Relaxed structures: Li4Nb3Mn3Te2O16

A uniaxial stress strained Li4Nb3Mn3Te2O16 along [010]. Positive strain is tensile. Indices refer to the conventional cell of the ordered crystal (Cm). The atoms and the rest of the lattice relaxed, so that the only stress is the imposed one.

Li4Nb3Mn3Te2O16 (Cm), -2.4% uniaxial strain along [010], spin-polarized, not the ground state, relaxed in r2SCAN:
{"group": "Cm", "cell": {"a": 11.044, "b": 5.883, "c": 10.525, "beta": 90.38}, "sites": [["Li", "2a", 0.0013, 0, 0.9953], ["Li", "2a", 0.1635, 0.5, 0.8936], ["Li", "2a", 0.3414, 0, 0.4099], ["Li", "2a", 0.4969, 0.5, 0.4825], ["Mn", "2a", 0.163, 0, 0.71], ["Mn", "4b", 0.0872, 0.2537, 0.2164], ["Nb", "2a", 0.322, 0.5, 0.2365], ["Nb", "4b", 0.4044, 0.249, 0.7201], ["O", "2a", 0.0006, 0, 0.8145], ["O", "2a", 0.0247, 0.5, 0.3632], ["O", "2a", 0.1697, 0, 0.0971], ["O", "2a", 0.1877, 0.5, 0.1114], ["O", "2a", 0.3365, 0, 0.6021], ["O", "2a", 0.3656, 0.5, 0.5971], ["O", "2a", 0.489, 0.5, 0.3018], ["O", "2a", 0.4902, 0, 0.8229], ["O", "4b", 0.0663, 0.2515, 0.5913], ["O", "4b", 0.2575, 0.2628, 0.3314], ["O", "4b", 0.2623, 0.2559, 0.8122], ["O", "4b", 0.413, 0.2456, 0.1039], ["Te", "2a", 0.1397, 0.5, 0.5003], ["Te", "2a", 0.328, 0, 0.019]]}

Li4Nb3Mn3Te2O16 (Cm), -2.4% uniaxial strain along [010], spin-polarized, not the ground state, relaxed in PBE:
{"group": "Cm", "cell": {"a": 11.098, "b": 5.92, "c": 10.628, "beta": 90.1}, "sites": [["Li", "2a", 0.0005, 0, 0.0048], ["Li", "2a", 0.1625, 0.5, 0.1095], ["Li", "2a", 0.3419, 0, 0.5902], ["Li", "2a", 0.4974, 0.5, 0.5173], ["Mn", "2a", 0.1632, 0, 0.2883], ["Mn", "4b", 0.0865, 0.2532, 0.7841], ["Nb", "2a", 0.3211, 0.5, 0.7637], ["Nb", "4b", 0.4046, 0.2487, 0.28], ["O", "2a", 0.0002, 0, 0.1863], ["O", "2a", 0.0244, 0.5, 0.6378], ["O", "2a", 0.1676, 0, 0.9036], ["O", "2a", 0.1865, 0.5, 0.8866], ["O", "2a", 0.3393, 0, 0.3977], ["O", "2a", 0.3632, 0.5, 0.4017], ["O", "2a", 0.4886, 0.5, 0.699], ["O", "2a", 0.4894, 0, 0.1769], ["O", "4b", 0.0683, 0.2488, 0.4078], ["O", "4b", 0.2576, 0.2636, 0.667], ["O", "4b", 0.2625, 0.2535, 0.1862], ["O", "4b", 0.4134, 0.2477, 0.8971], ["Te", "2a", 0.1414, 0.5, 0.5014], ["Te", "2a", 0.3285, 0, 0.9828]]}

Li4Nb3Mn3Te2O16 (Cm), -1.2% uniaxial strain along [010], spin-polarized, not the ground state, relaxed in r2SCAN:
{"group": "Cm", "cell": {"a": 11.006, "b": 5.955, "c": 10.486, "beta": 90.53}, "sites": [["Li", "2a", 0.0014, 0, 0.9953], ["Li", "2a", 0.1642, 0.5, 0.8942], ["Li", "2a", 0.3407, 0, 0.4091], ["Li", "2a", 0.4967, 0.5, 0.4826], ["Mn", "2a", 0.1631, 0, 0.71], ["Mn", "4b", 0.0872, 0.2539, 0.2162], ["Nb", "2a", 0.322, 0.5, 0.2364], ["Nb", "4b", 0.4047, 0.2487, 0.72], ["O", "2a", 0.0006, 0, 0.8143], ["O", "2a", 0.0243, 0.5, 0.3622], ["O", "2a", 0.1699, 0, 0.098], ["O", "2a", 0.1873, 0.5, 0.1108], ["O", "2a", 0.3364, 0, 0.6025], ["O", "2a", 0.3656, 0.5, 0.598], ["O", "2a", 0.4899, 0.5, 0.3012], ["O", "2a", 0.4902, 0, 0.8228], ["O", "4b", 0.0659, 0.2522, 0.5908], ["O", "4b", 0.2579, 0.2653, 0.3318], ["O", "4b", 0.2622, 0.2555, 0.8123], ["O", "4b", 0.4128, 0.2447, 0.1041], ["Te", "2a", 0.1391, 0.5, 0.5007], ["Te", "2a", 0.3283, 0, 0.0192]]}

Li4Nb3Mn3Te2O16 (Cm), -1.2% uniaxial strain along [010], spin-polarized, not the ground state, relaxed in PBE:
{"group": "Cm", "cell": {"a": 11.057, "b": 5.993, "c": 10.585, "beta": 90.09}, "sites": [["Li", "2a", 0.0008, 0, 0.9952], ["Li", "2a", 0.1636, 0.5, 0.8929], ["Li", "2a", 0.3411, 0, 0.4089], ["Li", "2a", 0.4964, 0.5, 0.4829], ["Mn", "2a", 0.1635, 0, 0.7115], ["Mn", "4b", 0.0866, 0.2533, 0.2155], ["Nb", "2a", 0.3212, 0.5, 0.2359], ["Nb", "4b", 0.4048, 0.2484, 0.7201], ["O", "2a", 0.0003, 0, 0.8134], ["O", "2a", 0.0237, 0.5, 0.3609], ["O", "2a", 0.168, 0, 0.097], ["O", "2a", 0.1864, 0.5, 0.112], ["O", "2a", 0.3387, 0, 0.603], ["O", "2a", 0.3627, 0.5, 0.5995], ["O", "2a", 0.4894, 0, 0.8231], ["O", "2a", 0.4895, 0.5, 0.3004], ["O", "4b", 0.0675, 0.2496, 0.5916], ["O", "4b", 0.2579, 0.266, 0.3329], ["O", "4b", 0.2627, 0.2533, 0.8145], ["O", "4b", 0.4136, 0.2471, 0.1029], ["Te", "2a", 0.1406, 0.5, 0.4987], ["Te", "2a", 0.329, 0, 0.0173]]}

Li4Nb3Mn3Te2O16 (Cm), +1.2% uniaxial strain along [010], spin-polarized, not the ground state, relaxed in r2SCAN:
{"group": "Cm", "cell": {"a": 10.923, "b": 6.1, "c": 10.425, "beta": 90.9}, "sites": [["Li", "2a", 0.0009, 0, 0.9936], ["Li", "2a", 0.1677, 0.5, 0.8949], ["Li", "2a", 0.34, 0, 0.4055], ["Li", "2a", 0.4953, 0.5, 0.4846], ["Mn", "2a", 0.1601, 0, 0.7114], ["Mn", "4b", 0.0873, 0.2539, 0.2166], ["Nb", "2a", 0.3221, 0.5, 0.2365], ["Nb", "4b", 0.404, 0.2405, 0.7194], ["O", "2a", 0.0239, 0.5, 0.3603], ["O", "2a", 0.1705, 0, 0.0991], ["O", "2a", 0.1868, 0.5, 0.1097], ["O", "2a", 0.3377, 0, 0.5985], ["O", "2a", 0.3662, 0.5, 0.6058], ["O", "2a", 0.4918, 0.5, 0.301], ["O", "2a", 0.4944, 0, 0.8202], ["O", "2a", 0.4966, 0.5, 0.8119], ["O", "4b", 0.0652, 0.2543, 0.5897], ["O", "4b", 0.2588, 0.2697, 0.3324], ["O", "4b", 0.2615, 0.2526, 0.8131], ["O", "4b", 0.4127, 0.2434, 0.1051], ["Te", "2a", 0.1387, 0.5, 0.5014], ["Te", "2a", 0.3293, 0, 0.0207]]}

Li4Nb3Mn3Te2O16 (Cm), +1.2% uniaxial strain along [010], spin-polarized, not the ground state, relaxed in PBE:
{"group": "Cm", "cell": {"a": 10.971, "b": 6.139, "c": 10.518, "beta": 90.54}, "sites": [["Li", "2a", 0.0001, 0, 0.9936], ["Li", "2a", 0.1669, 0.5, 0.895], ["Li", "2a", 0.3402, 0, 0.4053], ["Li", "2a", 0.4957, 0.5, 0.4849], ["Mn", "2a", 0.1605, 0, 0.7137], ["Mn", "4b", 0.0868, 0.2533, 0.2158], ["Nb", "2a", 0.3213, 0.5, 0.2358], ["Nb", "4b", 0.404, 0.2406, 0.7194], ["O", "2a", 0.0232, 0.5, 0.3588], ["O", "2a", 0.1687, 0, 0.0981], ["O", "2a", 0.1864, 0.5, 0.11], ["O", "2a", 0.3398, 0, 0.5991], ["O", "2a", 0.3636, 0.5, 0.6068], ["O", "2a", 0.4913, 0.5, 0.3003], ["O", "2a", 0.4932, 0, 0.8207], ["O", "2a", 0.4967, 0.5, 0.811], ["O", "4b", 0.0667, 0.2519, 0.5906], ["O", "4b", 0.2585, 0.2704, 0.3331], ["O", "4b", 0.262, 0.2506, 0.8155], ["O", "4b", 0.4139, 0.2459, 0.1037], ["Te", "2a", 0.1399, 0.5, 0.4996], ["Te", "2a", 0.33, 0, 0.0188]]}

Li4Nb3Mn3Te2O16 (Cm), +2.4% uniaxial strain along [010], spin-polarized, not the ground state, relaxed in r2SCAN:
{"group": "Cm", "cell": {"a": 10.885, "b": 6.172, "c": 10.391, "beta": 91.01}, "sites": [["Li", "2a", 0.0015, 0, 0.9936], ["Li", "2a", 0.1683, 0.5, 0.895], ["Li", "2a", 0.3392, 0, 0.4053], ["Li", "2a", 0.4953, 0.5, 0.4846], ["Mn", "2a", 0.1606, 0, 0.7112], ["Mn", "4b", 0.0871, 0.254, 0.2165], ["Nb", "2a", 0.3218, 0.5, 0.2365], ["Nb", "4b", 0.4045, 0.2407, 0.7192], ["O", "2a", 0.0234, 0.5, 0.3596], ["O", "2a", 0.1706, 0, 0.0998], ["O", "2a", 0.1866, 0.5, 0.1091], ["O", "2a", 0.3369, 0, 0.5993], ["O", "2a", 0.3665, 0.5, 0.6068], ["O", "2a", 0.4924, 0.5, 0.3004], ["O", "2a", 0.4944, 0, 0.8198], ["O", "2a", 0.4971, 0.5, 0.8118], ["O", "4b", 0.0647, 0.2552, 0.589], ["O", "4b", 0.2588, 0.2721, 0.3329], ["O", "4b", 0.2618, 0.2523, 0.8133], ["O", "4b", 0.4124, 0.2424, 0.1054], ["Te", "2a", 0.1382, 0.5, 0.5015], ["Te", "2a", 0.3296, 0, 0.0209]]}

Li4Nb3Mn3Te2O16 (Cm), +2.4% uniaxial strain along [010], spin-polarized, not the ground state, relaxed in PBE:
{"group": "Cm", "cell": {"a": 10.929, "b": 6.211, "c": 10.485, "beta": 90.63}, "sites": [["Li", "2a", 0.0009, 0, 0.9935], ["Li", "2a", 0.1677, 0.5, 0.8959], ["Li", "2a", 0.3393, 0, 0.4051], ["Li", "2a", 0.4954, 0.5, 0.485], ["Mn", "2a", 0.1611, 0, 0.7134], ["Mn", "4b", 0.0867, 0.2533, 0.2156], ["Nb", "2a", 0.3211, 0.5, 0.2357], ["Nb", "4b", 0.4045, 0.2407, 0.7193], ["O", "2a", 0.0225, 0.5, 0.3579], ["O", "2a", 0.1691, 0, 0.0987], ["O", "2a", 0.1864, 0.5, 0.109], ["O", "2a", 0.3385, 0, 0.6001], ["O", "2a", 0.3635, 0.5, 0.6079], ["O", "2a", 0.4919, 0.5, 0.2997], ["O", "2a", 0.4933, 0, 0.8204], ["O", "2a", 0.4972, 0.5, 0.8108], ["O", "4b", 0.0659, 0.2529, 0.5897], ["O", "4b", 0.2583, 0.2727, 0.3333], ["O", "4b", 0.2624, 0.2502, 0.8161], ["O", "4b", 0.414, 0.2451, 0.104], ["Te", "2a", 0.1392, 0.5, 0.4995], ["Te", "2a", 0.3307, 0, 0.019]]}

Li4Nb3Mn3Te2O16 (Cm), +2.4% uniaxial strain along [010], other dimensions held, spin-polarized, not the ground state, relaxed in r2SCAN:
{"group": "Cm", "cell": {"a": 10.962, "b": 6.172, "c": 10.462, "beta": 90.79}, "sites": [["Li", "2a", 0.0011, 0, 0.9929], ["Li", "2a", 0.1674, 0.5, 0.8888], ["Li", "2a", 0.3398, 0, 0.4061], ["Li", "2a", 0.4951, 0.5, 0.4843], ["Mn", "2a", 0.1601, 0, 0.7113], ["Mn", "4b", 0.0874, 0.2538, 0.2172], ["Nb", "2a", 0.3216, 0.5, 0.2377], ["Nb", "4b", 0.4041, 0.2406, 0.7188], ["O", "2a", 0.0246, 0.5, 0.3607], ["O", "2a", 0.1714, 0, 0.1008], ["O", "2a", 0.1867, 0.5, 0.1126], ["O", "2a", 0.3377, 0, 0.5996], ["O", "2a", 0.3672, 0.5, 0.607], ["O", "2a", 0.4919, 0.5, 0.2998], ["O", "2a", 0.4937, 0, 0.8179], ["O", "2a", 0.4964, 0.5, 0.8109], ["O", "4b", 0.0646, 0.2553, 0.589], ["O", "4b", 0.2592, 0.2718, 0.3333], ["O", "4b", 0.2616, 0.2518, 0.8116], ["O", "4b", 0.4123, 0.2416, 0.1062], ["Te", "2a", 0.1378, 0.5, 0.502], ["Te", "2a", 0.3299, 0, 0.0227]]}

Li4Nb3Mn3Te2O16 (Cm), +2.4% uniaxial strain along [010], other dimensions held, spin-polarized, not the ground state, relaxed in PBE:
{"group": "Cm", "cell": {"a": 11.016, "b": 6.211, "c": 10.554, "beta": 90.45}, "sites": [["Li", "2a", 0.1667, 0.5, 0.8878], ["Li", "2a", 0.3401, 0, 0.4061], ["Li", "2a", 0.4953, 0.5, 0.4848], ["Li", "2a", 0.4999, 0.5, 0.993], ["Mn", "2a", 0.1606, 0, 0.7134], ["Mn", "4b", 0.0869, 0.2532, 0.2163], ["Nb", "2a", 0.3209, 0.5, 0.2375], ["Nb", "4b", 0.4041, 0.2407, 0.7189], ["O", "2a", 0.0239, 0.5, 0.3592], ["O", "2a", 0.1699, 0, 0.0998], ["O", "2a", 0.1863, 0.5, 0.1134], ["O", "2a", 0.3393, 0, 0.6004], ["O", "2a", 0.3646, 0.5, 0.608], ["O", "2a", 0.4916, 0.5, 0.299], ["O", "2a", 0.4927, 0, 0.8186], ["O", "2a", 0.4965, 0.5, 0.81], ["O", "4b", 0.0658, 0.2531, 0.5898], ["O", "4b", 0.2592, 0.2725, 0.3343], ["O", "4b", 0.2622, 0.2501, 0.814], ["O", "4b", 0.4136, 0.2442, 0.1046], ["Te", "2a", 0.1387, 0.5, 0.5002], ["Te", "2a", 0.3306, 0, 0.0208]]}
